Relaxed structures: TiPt8

In TiPt8, every Ti atom was replaced by Zr or Hf. Each began in the structure of TiPt8, and the atoms and the lattice relaxed within its symmetry.

TiPt8 (I4/mmm), relaxed in r2SCAN-L (VASP):
{"group": "I4/mmm", "cell": {"a": 8.418, "c": 3.943}, "sites": [["Pt", "8h", 0.1618, 0.1618, 0.5], ["Pt", "8i", 0, 0.3288, 0], ["Ti", "2a", 0, 0, 0]]}

ZrPt8 (I4/mmm), relaxed in r2SCAN-L (VASP):
{"group": "I4/mmm", "cell": {"a": 8.51, "c": 4.001}, "sites": [["Pt", "8h", 0.1649, 0.1649, 0.5], ["Pt", "8i", 0, 0.3318, 0], ["Zr", "2a", 0, 0, 0]]}

HfPt8 (I4/mmm), relaxed in r2SCAN-L (VASP):
{"group": "I4/mmm", "cell": {"a": 8.494, "c": 3.991}, "sites": [["Hf", "2a", 0, 0, 0], ["Pt", "8h", 0.1642, 0.1642, 0.5], ["Pt", "8i", 0, 0.3312, 0]]}
